Relaxed structures: LaAgSeTe

In LaAgSeTe, every La atom was replaced by Y, Lu or Bi. Each began in the structure of LaAgSeTe, and the atoms and the lattice relaxed within its symmetry.

LaAgSeTe (R3m), unstable to distortion according to a learned potential, relaxed in PBE+D3(BJ) (VASP):
{"group": "R3m", "cell": {"a": 4.574, "c": 18.222}, "sites": [["Ag", "3a", 0, 0, 0.5115], ["La", "3a", 0, 0, 0.0086], ["Se", "3a", 0, 0, 0.7441], ["Te", "3a", 0, 0, 0.2358]]}

YAgSeTe (R3m), held on the lattice of LaAgSeTe, relaxed in PBE+D3(BJ) (VASP):
{"group": "R3m", "cell": {"a": 4.574, "c": 18.21}, "sites": [["Ag", "3a", 0, 0, 0.4889], ["Se", "3a", 0, 0, 0.2612], ["Te", "3a", 0, 0, 0.7588], ["Y", "3a", 0, 0, 0.9911]]}
